Relaxed structures: ZrNi2Al5

Films of ZrNi2Al5 with (100) faces were cut to different thicknesses. Each has the bulk's composition, and bare surfaces. The in-plane lattice was held at the bulk's, and all atoms relaxed.

The (100) surface of ZrNi2Al5 (I4/mmm), 4.0 Å film, relaxed in r2SCAN:
16
Lattice="14.4814 0 0 0 3.9975 0 0 0 14.9942" pbc="T T F"
Zr 7.241 1.999 6.409
Al 2.155 0 6.536
Al 5.042 0 6.462
Al 9.44 0 6.462
Al 12.326 0 6.536
Ni 3.695 1.999 6.563
Ni 10.787 1.999 6.563
Al 0 1.999 6.714
Al 7.241 0 8.281
Ni 3.546 0 8.432
Ni 10.935 0 8.432
Al 2.199 1.999 8.533
Al 5.086 1.999 8.458
Al 9.396 1.999 8.458
Al 12.282 1.999 8.533
Zr 0 0 8.586

The (100) surface of ZrNi2Al5 (I4/mmm), 4.0 Å film, relaxed in PBEsol:
16
Lattice="14.4554 0 0 0 3.9883 0 0 0 14.9942" pbc="T T F"
Al 2.172 0 6.492
Al 5.054 0 6.469
Al 9.401 0 6.469
Al 12.284 0 6.492
Zr 7.228 1.994 6.494
Al 0 1.994 6.647
Ni 3.711 1.994 6.572
Ni 10.744 1.994 6.572
Al 7.228 0 8.347
Ni 3.517 0 8.422
Ni 10.939 0 8.422
Zr 0 0 8.5
Al 2.173 1.994 8.525
Al 5.056 1.994 8.502
Al 9.399 1.994 8.502
Al 12.282 1.994 8.525

The (100) surface of ZrNi2Al5 (I4/mmm), 6.0 Å film, relaxed in r2SCAN:
24
Lattice="14.4814 0 0 0 3.9975 0 0 0 16.9885" pbc="T T F"
Al 5.059 0 6.421
Al 9.423 0 6.421
Al 2.224 0 6.459
Al 12.258 0 6.459
Al 0 1.999 6.544
Zr 7.241 1.999 6.528
Ni 3.738 1.999 6.639
Ni 10.744 1.999 6.639
Zr 0 0 8.494
Ni 3.483 0 8.494
Al 7.241 0 8.494
Ni 10.998 0 8.494
Al 2.138 1.999 8.494
Al 5.116 1.999 8.494
Al 9.366 1.999 8.494
Al 12.344 1.999 8.494
Ni 3.738 1.999 10.349
Ni 10.744 1.999 10.349
Al 0 1.999 10.444
Al 2.224 0 10.529
Al 12.258 0 10.529
Zr 7.241 1.999 10.461
Al 5.059 0 10.567
Al 9.423 0 10.567

The (100) surface of ZrNi2Al5 (I4/mmm), 6.0 Å film, relaxed in PBEsol:
24
Lattice="14.4554 0 0 0 3.9883 0 0 0 16.9885" pbc="T T F"
Al 5.07 0 6.406
Al 9.385 0 6.406
Al 2.225 0 6.46
Al 12.231 0 6.46
Al 0 1.994 6.549
Zr 7.228 1.994 6.539
Ni 3.74 1.994 6.643
Ni 10.715 1.994 6.643
Zr 0 0 8.494
Ni 3.491 0 8.494
Al 7.228 0 8.494
Ni 10.964 0 8.494
Al 2.137 1.994 8.494
Al 5.123 1.994 8.494
Al 9.332 1.994 8.494
Al 12.318 1.994 8.494
Ni 3.74 1.994 10.346
Ni 10.715 1.994 10.346
Al 0 1.994 10.44
Zr 7.228 1.994 10.449
Al 2.225 0 10.528
Al 12.231 0 10.528
Al 5.07 0 10.582
Al 9.385 0 10.582

The (100) surface of ZrNi2Al5 (I4/mmm), 8.0 Å film, relaxed in r2SCAN:
32
Lattice="14.4814 0 0 0 3.9975 0 0 0 18.9827" pbc="T T F"
Al 5.043 0 6.437
Al 9.439 0 6.437
Al 2.181 0 6.462
Al 12.301 0 6.462
Al 0 1.999 6.53
Zr 7.241 1.999 6.474
Ni 3.688 1.999 6.624
Ni 10.794 1.999 6.624
Al 7.241 0 8.427
Zr 0 0 8.549
Ni 3.446 0 8.532
Ni 11.035 0 8.532
Al 2.122 1.999 8.496
Al 5.098 1.999 8.453
Al 9.383 1.999 8.453
Al 12.36 1.999 8.496
Zr 7.241 1.999 10.434
Al 2.142 0 10.53
Al 5.119 0 10.487
Al 9.362 0 10.487
Al 12.339 0 10.53
Ni 3.795 1.999 10.45
Ni 10.687 1.999 10.45
Al 0 1.999 10.556
Ni 3.553 0 12.359
Ni 10.928 0 12.359
Zr 0 0 12.509
Al 7.241 0 12.453
Al 2.198 1.999 12.546
Al 5.06 1.999 12.521
Al 9.422 1.999 12.521
Al 12.284 1.999 12.546

The (100) surface of ZrNi2Al5 (I4/mmm), 8.0 Å film, relaxed in PBEsol:
32
Lattice="14.4554 0 0 0 3.9883 0 0 0 18.9827" pbc="T T F"
Al 5.052 0 6.431
Al 9.403 0 6.431
Al 2.187 0 6.455
Al 12.269 0 6.455
Al 0 1.994 6.523
Zr 7.228 1.994 6.508
Ni 3.694 1.994 6.631
Ni 10.761 1.994 6.631
Al 7.228 0 8.446
Zr 0 0 8.534
Ni 3.447 0 8.531
Ni 11.008 0 8.531
Al 2.116 1.994 8.492
Al 5.099 1.994 8.465
Al 9.356 1.994 8.465
Al 12.339 1.994 8.492
Zr 7.228 1.994 10.448
Al 2.129 0 10.518
Al 5.111 0 10.491
Al 9.344 0 10.491
Al 12.327 0 10.518
Al 0 1.994 10.537
Ni 3.781 1.994 10.451
Ni 10.675 1.994 10.451
Ni 3.533 0 12.352
Ni 10.922 0 12.352
Zr 0 0 12.475
Al 7.228 0 12.46
Al 5.041 1.994 12.528
Al 9.414 1.994 12.528
Al 2.175 1.994 12.551
Al 12.28 1.994 12.551

The (100) surface of ZrNi2Al5 (I4/mmm), 10.0 Å film, relaxed in r2SCAN:
40
Lattice="14.4814 0 0 0 3.9975 0 0 0 20.9769" pbc="T T F"
Al 5.051 0 6.424
Al 9.431 0 6.424
Al 2.2 0 6.455
Al 12.281 0 6.455
Al 0 1.999 6.519
Zr 7.241 1.999 6.504
Ni 3.718 1.999 6.626
Ni 10.764 1.999 6.626
Al 7.241 0 8.448
Zr 0 0 8.496
Ni 3.471 0 8.524
Ni 11.01 0 8.524
Al 2.135 1.999 8.479
Al 5.103 1.999 8.475
Al 9.378 1.999 8.475
Al 12.346 1.999 8.479
Al 2.146 0 10.488
Al 5.105 0 10.488
Al 9.377 0 10.488
Al 12.336 0 10.488
Al 0 1.999 10.488
Ni 3.797 1.999 10.488
Zr 7.241 1.999 10.488
Ni 10.684 1.999 10.488
Zr 0 0 12.481
Ni 3.471 0 12.452
Al 7.241 0 12.529
Ni 11.01 0 12.452
Al 2.135 1.999 12.498
Al 5.103 1.999 12.502
Al 9.378 1.999 12.502
Al 12.346 1.999 12.498
Ni 3.718 1.999 14.35
Ni 10.764 1.999 14.35
Al 2.2 0 14.522
Al 12.281 0 14.522
Al 0 1.999 14.458
Zr 7.241 1.999 14.473
Al 5.051 0 14.553
Al 9.431 0 14.553

The (100) surface of ZrNi2Al5 (I4/mmm), 10.0 Å film, relaxed in PBEsol:
40
Lattice="14.4554 0 0 0 3.9883 0 0 0 20.9769" pbc="T T F"
Al 5.056 0 6.416
Al 9.399 0 6.416
Al 2.2 0 6.454
Al 12.255 0 6.454
Al 0 1.994 6.521
Zr 7.228 1.994 6.528
Ni 3.715 1.994 6.637
Ni 10.741 1.994 6.637
Zr 0 0 8.496
Ni 3.471 0 8.525
Al 7.228 0 8.456
Ni 10.984 0 8.525
Al 2.128 1.994 8.488
Al 5.102 1.994 8.482
Al 9.353 1.994 8.482
Al 12.327 1.994 8.488
Al 2.138 0 10.488
Al 5.101 0 10.488
Al 9.355 0 10.488
Al 12.317 0 10.488
Al 0 1.994 10.488
Ni 3.789 1.994 10.488
Zr 7.228 1.994 10.488
Ni 10.667 1.994 10.488
Zr 0 0 12.481
Ni 3.471 0 12.452
Al 7.228 0 12.521
Ni 10.984 0 12.452
Al 2.128 1.994 12.489
Al 5.102 1.994 12.495
Al 9.353 1.994 12.495
Al 12.327 1.994 12.489
Ni 3.715 1.994 14.34
Ni 10.741 1.994 14.34
Zr 7.228 1.994 14.449
Al 2.2 0 14.523
Al 12.255 0 14.523
Al 0 1.994 14.456
Al 5.056 0 14.561
Al 9.399 0 14.561
